Relaxed structures: AlPTe3Se

In AlPTe3Se, a fraction x of the Al atoms was replaced by Ga. Every composition used one cell of 12 atoms with 2 of these sites, and the atoms and the lattice relaxed.

AlPTe3Se (P1), relaxed in HSE06 (our DFT code):
12
Lattice="-3.0639 3.1651 -4.8756 3.119 -3.1569 -5.0588 -6.2053 -6.3661 0.1821" pbc="T T T"
Te -1.701 -1.431 -8.761
Se -4.468 -4.919 -8.508
P -3.103 -6.272 -7.382
Te -4.531 -7.788 -6.068
Te -1.475 -4.948 -6.079
Te -4.52 -1.444 -6.067
Te -1.463 1.396 -6.078
Al -2.944 -3.143 -4.838
Al -9.138 -3.165 -4.656
Te -4.831 -4.618 -3.703
Se -1.393 -1.74 -3.632
P -0.028 -3.093 -2.505

AlPTe3Se (P1), relaxed in r2SCAN+D3(BJ)-ATM (our DFT code):
12
Lattice="-3.0223 3.0727 -4.9633 3.0456 -3.0675 -5.1321 -6.0151 -6.1099 0.1646" pbc="T T T"
Te -1.698 -1.453 -8.91
Se -4.35 -4.637 -8.668
P -3.025 -6.019 -7.518
Te -4.466 -7.523 -6.181
Te -1.342 -4.777 -6.166
Te -4.493 -1.398 -6.179
Te -1.368 1.348 -6.164
Al -2.854 -3.012 -4.93
Al -8.896 -2.997 -4.764
Te -4.717 -4.51 -3.78
Se -1.354 -1.585 -3.703
P -0.029 -2.966 -2.552

AlPTe3Se (P1), relaxed in MS0 (VASP):
12
Lattice="-3.0494 3.1765 -4.9421 3.1184 -3.1452 -5.1217 -6.1726 -6.3496 0.2082" pbc="T T T"
Te -1.72 -1.391 -8.918
Se -4.453 -4.873 -8.575
P -3.076 -6.228 -7.454
Te -4.487 -1.441 -6.153
Te -4.49 -7.777 -6.139
Te -1.41 -4.949 -6.101
Te -1.407 1.387 -6.116
Al -2.904 -3.124 -4.897
Al -9.074 -3.138 -4.703
Te -4.841 -4.582 -3.782
Se -1.401 -1.714 -3.647
P -0.024 -3.069 -2.526

AlPTe3Se (P1), relaxed in r2SCANh (our DFT code):
12
Lattice="-3.0797 3.1552 -4.8788 3.1125 -3.1566 -5.0542 -6.1816 -6.3232 0.1622" pbc="T T T"
Te -1.706 -1.444 -8.749
Se -4.46 -4.889 -8.532
P -3.103 -6.244 -7.397
Te -4.533 -7.758 -6.075
Te -1.475 -4.917 -6.097
Te -4.539 -1.44 -6.069
Te -1.48 1.4 -6.091
Al -2.944 -3.122 -4.848
Al -9.131 -3.128 -4.679
Te -4.813 -4.605 -3.701
Se -1.385 -1.727 -3.646
P -0.029 -3.082 -2.511

AlGaP2Te6Se2 (P1), relaxed in PBEsol (our DFT code):
12
Lattice="-2.9328 2.9758 -5.0631 2.9506 -2.9597 -5.2256 -5.794 -5.869 0.1732" pbc="T T T"
Te -1.689 -1.471 -9.083
Se -4.196 -4.345 -8.815
P -2.9 -5.746 -7.652
Te -4.376 -7.194 -6.274
Te -4.438 -1.352 -6.316
Te -1.129 -4.639 -6.208
Te -7.003 -4.6 -6.049
Al -2.731 -2.898 -5.054
Ga -8.589 -2.862 -4.868
Te -4.609 -4.417 -3.902
Se -1.295 -1.412 -3.819
P -0.044 -2.827 -2.597

AlGaP2Te6Se2 (P1), relaxed in r2SCAN (our DFT code):
12
Lattice="-3.0579 3.1443 -4.9345 3.102 -3.1302 -5.1094 -6.14 -6.2772 0.1816" pbc="T T T"
Te -1.691 -1.437 -8.835
Se -4.436 -4.814 -8.575
P -3.074 -6.181 -7.464
Te -1.426 1.4 -6.155
Te -4.509 -7.702 -6.142
Te -1.416 -4.888 -6.131
Te -4.516 -1.429 -6.14
Al -2.91 -3.094 -4.899
Ga -9.071 -3.103 -4.732
Te -4.794 -4.577 -3.757
Se -1.38 -1.68 -3.68
P -0.027 -3.043 -2.535

AlGaP2Te6Se2 (P1), relaxed in r2SCAN+D3(BJ)-ATM (our DFT code):
12
Lattice="-3.01 3.0642 -4.9863 3.0366 -3.0542 -5.155 -5.9905 -6.085 0.1712" pbc="T T T"
Te -1.685 -1.453 -8.928
Se -4.335 -4.609 -8.676
P -3.008 -5.991 -7.547
Te -4.454 -7.486 -6.212
Te -1.321 -4.763 -6.181
Te -4.476 -1.388 -6.208
Te -1.349 1.354 -6.203
Al -2.839 -2.999 -4.952
Ga -8.87 -2.99 -4.795
Te -4.702 -4.495 -3.802
Se -1.346 -1.567 -3.724
P -0.026 -2.948 -2.564

AlGaP2Te6Se2 (P1), relaxed in r2SCANh (our DFT code):
12
Lattice="-3.069 3.1472 -4.8987 3.104 -3.145 -5.074 -6.1588 -6.3001 0.1669" pbc="T T T"
Te -1.691 -1.445 -8.757
Se -4.448 -4.862 -8.533
P -3.088 -6.221 -7.423
Te -4.519 -7.729 -6.103
Te -1.456 -4.901 -6.115
Te -4.526 -1.431 -6.095
Te -1.463 1.406 -6.126
Al -2.931 -3.109 -4.869
Ga -9.106 -3.122 -4.707
Te -4.802 -4.592 -3.725
Se -1.378 -1.711 -3.666
P -0.027 -3.064 -2.522

GaPTe3Se (P1), relaxed in HSE06 (our DFT code):
12
Lattice="-3.0445 3.1504 -4.9378 3.1036 -3.129 -5.1178 -6.1539 -6.3076 0.1953" pbc="T T T"
Te -1.691 -1.423 -8.854
Se -4.428 -4.845 -8.577
P -3.069 -6.203 -7.464
Te -1.43 -4.899 -6.152
Te -4.496 -1.416 -6.152
Te -1.427 1.394 -6.159
Te -4.499 -7.71 -6.145
Ga -2.923 -3.116 -4.908
Ga -9.074 -3.13 -4.72
Te -4.798 -4.588 -3.728
Se -1.38 -1.702 -3.647
P -0.021 -3.06 -2.534

GaPTe3Se (P1), relaxed in PBEsol (our DFT code):
12
Lattice="-2.905 2.9651 -5.1039 2.9369 -2.9365 -5.2691 -5.7544 -5.8375 0.1921" pbc="T T T"
Te -1.67 -1.461 -9.173
Se -4.151 -4.296 -8.896
P -2.887 -5.706 -7.703
Te -4.405 -1.308 -6.36
Te -4.361 -7.178 -6.347
Te -1.109 -4.609 -6.238
Te -6.907 -4.577 -6.059
Ga -2.72 -2.876 -5.09
Ga -8.518 -2.844 -4.911
Te -4.563 -4.394 -3.891
Se -1.289 -1.392 -3.805
P -0.025 -2.801 -2.612

GaPTe3Se (P1), relaxed in r2SCAN (our DFT code):
12
Lattice="-3.0448 3.1357 -4.9579 3.0936 -3.1157 -5.133 -6.1165 -6.2523 0.1891" pbc="T T T"
Te -1.689 -1.432 -8.887
Se -4.413 -4.78 -8.616
P -3.058 -6.146 -7.496
Te -4.492 -7.668 -6.17
Te -1.394 -4.86 -6.167
Te -4.503 -1.416 -6.177
Te -1.405 1.392 -6.174
Ga -2.905 -3.088 -4.932
Ga -9.033 -3.088 -4.75
Te -4.771 -4.568 -3.747
Se -1.379 -1.664 -3.665
P -0.024 -3.03 -2.545

GaPTe3Se (P1), relaxed in MS0 (VASP):
12
Lattice="-2.9787 3.1373 -5.0291 3.095 -3.0917 -5.2329 -6.0838 -6.262 0.25" pbc="T T T"
Te -1.674 -1.383 -9.082
Se -4.358 -4.765 -8.696
P -2.989 -6.114 -7.577
Te -4.416 -7.65 -6.259
Te -4.411 -1.404 -6.282
Te -1.301 -4.879 -6.176
Te -1.296 1.366 -6.199
Ga -2.855 -3.093 -4.999
Ga -8.933 -3.11 -4.772
Te -4.774 -4.537 -3.826
Se -1.374 -1.657 -3.69
P -0.005 -3.006 -2.571

GaPTe3Se (P1), relaxed in r2SCANh (our DFT code):
12
Lattice="-3.0592 3.1412 -4.9183 3.0975 -3.1321 -5.0923 -6.1388 -6.2778 0.1742" pbc="T T T"
Te -1.689 -1.439 -8.801
Se -4.428 -4.83 -8.567
P -3.074 -6.188 -7.447
Te -4.506 -7.697 -6.124
Te -1.439 -4.873 -6.146
Te -4.515 -1.421 -6.124
Te -1.448 1.402 -6.146
Ga -2.929 -3.105 -4.896
Ga -9.077 -3.107 -4.722
Te -4.778 -4.582 -3.709
Se -1.378 -1.696 -3.649
P -0.024 -3.053 -2.529
